Relaxed structures: IrPt4

A uniaxial stress strained IrPt4 along [110]. Positive strain is tensile. Indices refer to the conventional cell of the ordered crystal (I4/m). On the cubic axes of the simpler crystal in which Ir and Pt aren't told apart, [110] is of the type <210>. The atoms and the rest of the lattice relaxed, so that the only stress is the imposed one.

IrPt4 (I4/m), relaxed in LDA (VASP):
{"group": "I4/m", "cell": {"a": 6.145, "c": 3.883}, "sites": [["Ir", "2a", 0, 0, 0], ["Pt", "8h", 0.1007, 0.7022, 0.5]]}

IrPt4 (I4/m), relaxed in MS-PBEl (VASP):
{"group": "I4/m", "cell": {"a": 6.149, "c": 3.886}, "sites": [["Ir", "2a", 0, 0, 0], ["Pt", "8h", 0.1007, 0.7023, 0.5]]}

IrPt4 (I4/m), relaxed in SCAN (VASP):
{"group": "I4/m", "cell": {"a": 6.127, "c": 3.874}, "sites": [["Ir", "2a", 0, 0, 0], ["Pt", "8h", 0.1002, 0.7029, 0.5]]}

IrPt4 (I4/m), relaxed in vdW-DF-cx (SIESTA):
{"group": "I4/m", "cell": {"a": 6.187, "c": 3.906}, "sites": [["Ir", "2a", 0, 0, 0], ["Pt", "8h", 0.1007, 0.7024, 0.5]]}

IrPt4 (I4/m), -2% uniaxial strain along [110], relaxed in r2SCAN (our DFT code):
{"group": "C2/m", "cell": {"a": 8.59, "b": 3.951, "c": 6.135, "beta": 134.01}, "sites": [["Ir", "2a", 0, 0, 0], ["Pt", "4i", 0.1015, 0.5, 0.8035], ["Pt", "4i", 0.2028, 0, 0.6024]]}

IrPt4 (I4/m), -2% uniaxial strain along [110], relaxed in PBEsol (our DFT code):
{"group": "C2/m", "cell": {"a": 8.547, "b": 3.931, "c": 6.101, "beta": 134.01}, "sites": [["Ir", "2a", 0, 0, 0], ["Pt", "4i", 0.1014, 0.5, 0.8034], ["Pt", "4i", 0.2024, 0, 0.6019]]}

IrPt4 (I4/m), -2% uniaxial strain along [110], relaxed in MS-PBEl (VASP):
{"group": "C2/m", "cell": {"a": 8.521, "b": 3.919, "c": 6.084, "beta": 134.02}, "sites": [["Ir", "2a", 0, 0, 0], ["Pt", "4i", 0.1012, 0.5, 0.8031], ["Pt", "4i", 0.2025, 0, 0.6023]]}

IrPt4 (I4/m), -2% uniaxial strain along [110], relaxed in HSE06 (our DFT code):
{"group": "C2/m", "cell": {"a": 8.548, "b": 3.937, "c": 6.112, "beta": 133.9}, "sites": [["Ir", "2a", 0, 0, 0], ["Pt", "4i", 0.1013, 0.5, 0.8031], ["Pt", "4i", 0.204, 0, 0.6047]]}

IrPt4 (I4/m), -1% uniaxial strain along [110], relaxed in r2SCAN (our DFT code):
{"group": "C2/m", "cell": {"a": 8.678, "b": 3.935, "c": 6.169, "beta": 134.54}, "sites": [["Ir", "2a", 0, 0, 0], ["Pt", "4i", 0.1011, 0.5, 0.8034], ["Pt", "4i", 0.2027, 0, 0.6021]]}

IrPt4 (I4/m), -1% uniaxial strain along [110], relaxed in PBEsol (our DFT code):
{"group": "C2/m", "cell": {"a": 8.635, "b": 3.914, "c": 6.137, "beta": 134.53}, "sites": [["Ir", "2a", 0, 0, 0], ["Pt", "4i", 0.1011, 0.5, 0.8032], ["Pt", "4i", 0.2023, 0, 0.6017]]}

IrPt4 (I4/m), -1% uniaxial strain along [110], relaxed in MS-PBEl (VASP):
{"group": "C2/m", "cell": {"a": 8.608, "b": 3.902, "c": 6.119, "beta": 134.54}, "sites": [["Ir", "2a", 0, 0, 0], ["Pt", "4i", 0.101, 0.5, 0.8031], ["Pt", "4i", 0.2024, 0, 0.602]]}

IrPt4 (I4/m), -1% uniaxial strain along [110], relaxed in HSE06 (our DFT code):
{"group": "C2/m", "cell": {"a": 8.635, "b": 3.924, "c": 6.145, "beta": 134.48}, "sites": [["Ir", "2a", 0, 0, 0], ["Pt", "4i", 0.1007, 0.5, 0.803], ["Pt", "4i", 0.2037, 0, 0.6041]]}

IrPt4 (I4/m), +1% uniaxial strain along [110], relaxed in r2SCAN (our DFT code):
{"group": "C2/m", "cell": {"a": 8.739, "b": 3.902, "c": 6.218, "beta": 134.61}, "sites": [["Ir", "2a", 0, 0, 0], ["Pt", "4i", 0.101, 0.5, 0.8033], ["Pt", "4i", 0.2029, 0, 0.6025]]}

IrPt4 (I4/m), +1% uniaxial strain along [110], relaxed in PBEsol (our DFT code):
{"group": "C2/m", "cell": {"a": 8.698, "b": 3.881, "c": 6.186, "beta": 134.6}, "sites": [["Ir", "2a", 0, 0, 0], ["Pt", "4i", 0.101, 0.5, 0.8032], ["Pt", "4i", 0.2025, 0, 0.602]]}

IrPt4 (I4/m), +1% uniaxial strain along [110], relaxed in MS-PBEl (VASP):
{"group": "C2/m", "cell": {"a": 8.67, "b": 3.87, "c": 6.168, "beta": 134.61}, "sites": [["Ir", "2a", 0, 0, 0], ["Pt", "4i", 0.1009, 0.5, 0.803], ["Pt", "4i", 0.2026, 0, 0.6022]]}

IrPt4 (I4/m), +1% uniaxial strain along [110], relaxed in HSE06 (our DFT code):
{"group": "C2/m", "cell": {"a": 8.684, "b": 3.897, "c": 6.182, "beta": 134.56}, "sites": [["Ir", "2a", 0, 0, 0], ["Pt", "4i", 0.0994, 0.5, 0.3955], ["Pt", "4i", 0.2023, 0, 0.8028]]}

IrPt4 (I4/m), +2% uniaxial strain along [110], relaxed in r2SCAN (our DFT code):
{"group": "C2/m", "cell": {"a": 8.717, "b": 3.883, "c": 6.24, "beta": 134.24}, "sites": [["Ir", "2a", 0, 0, 0], ["Pt", "4i", 0.1, 0.5, 0.3966], ["Pt", "4i", 0.202, 0, 0.8032]]}

IrPt4 (I4/m), +2% uniaxial strain along [110], relaxed in PBEsol (our DFT code):
{"group": "C2/m", "cell": {"a": 8.677, "b": 3.862, "c": 6.213, "beta": 134.28}, "sites": [["Ir", "2a", 0, 0, 0], ["Pt", "4i", 0.1012, 0.5, 0.8032], ["Pt", "4i", 0.2028, 0, 0.6026]]}

IrPt4 (I4/m), +2% uniaxial strain along [110], relaxed in LDA (VASP):
{"group": "C2/m", "cell": {"a": 8.644, "b": 3.847, "c": 6.189, "beta": 134.27}, "sites": [["Ir", "2a", 0, 0, 0], ["Pt", "4i", 0.101, 0.5, 0.8028], ["Pt", "4i", 0.2027, 0, 0.6026]]}

IrPt4 (I4/m), +2% uniaxial strain along [110], relaxed in MS-PBEl (VASP):
{"group": "C2/m", "cell": {"a": 8.648, "b": 3.852, "c": 6.192, "beta": 134.26}, "sites": [["Ir", "2a", 0, 0, 0], ["Pt", "4i", 0.1001, 0.5, 0.3972], ["Pt", "4i", 0.202, 0, 0.8031]]}

IrPt4 (I4/m), +2% uniaxial strain along [110], relaxed in SCAN (VASP):
{"group": "C2/m", "cell": {"a": 8.608, "b": 3.84, "c": 6.156, "beta": 134.12}, "sites": [["Ir", "2a", 0, 0, 0], ["Pt", "4i", 0.0994, 0.5, 0.3952], ["Pt", "4i", 0.2019, 0, 0.8027]]}

IrPt4 (I4/m), +2% uniaxial strain along [110], relaxed in HSE06 (our DFT code):
{"group": "C2/m", "cell": {"a": 8.662, "b": 3.874, "c": 6.188, "beta": 134.04}, "sites": [["Ir", "2a", 0, 0, 0], ["Pt", "4i", 0.0989, 0.5, 0.3938], ["Pt", "4i", 0.2013, 0, 0.8024]]}

IrPt4 (I4/m), +2% uniaxial strain along [110], relaxed in vdW-DF-cx (SIESTA):
{"group": "C2/m", "cell": {"a": 8.704, "b": 3.867, "c": 6.227, "beta": 134.23}, "sites": [["Ir", "2a", 0, 0, 0], ["Pt", "4i", 0.1011, 0.5, 0.8029], ["Pt", "4i", 0.203, 0, 0.603]]}

IrPt4 (I4/m), +2% uniaxial strain along [110], other dimensions held, relaxed in r2SCAN (our DFT code):
{"group": "C2/m", "cell": {"a": 8.766, "b": 3.918, "c": 6.261, "beta": 134.43}, "sites": [["Ir", "2a", 0, 0, 0], ["Pt", "4i", 0.1012, 0.5, 0.8035], ["Pt", "4i", 0.2033, 0, 0.6031]]}

IrPt4 (I4/m), +2% uniaxial strain along [110], other dimensions held, relaxed in PBEsol (our DFT code):
{"group": "C2/m", "cell": {"a": 8.722, "b": 3.898, "c": 6.229, "beta": 134.43}, "sites": [["Ir", "2a", 0, 0, 0], ["Pt", "4i", 0.1012, 0.5, 0.8034], ["Pt", "4i", 0.2028, 0, 0.6024]]}

IrPt4 (I4/m), +2% uniaxial strain along [110], other dimensions held, relaxed in MS-PBEl (VASP):
{"group": "C2/m", "cell": {"a": 8.695, "b": 3.886, "c": 6.21, "beta": 134.43}, "sites": [["Ir", "2a", 0, 0, 0], ["Pt", "4i", 0.1011, 0.5, 0.8033], ["Pt", "4i", 0.2029, 0, 0.6027]]}

IrPt4 (I4/m), +2% uniaxial strain along [110], other dimensions held, relaxed in HSE06 (our DFT code):
{"group": "C2/m", "cell": {"a": 8.723, "b": 3.913, "c": 6.23, "beta": 134.43}, "sites": [["Ir", "2a", 0, 0, 0], ["Pt", "4i", 0.1008, 0.5, 0.8028], ["Pt", "4i", 0.2048, 0, 0.6057]]}
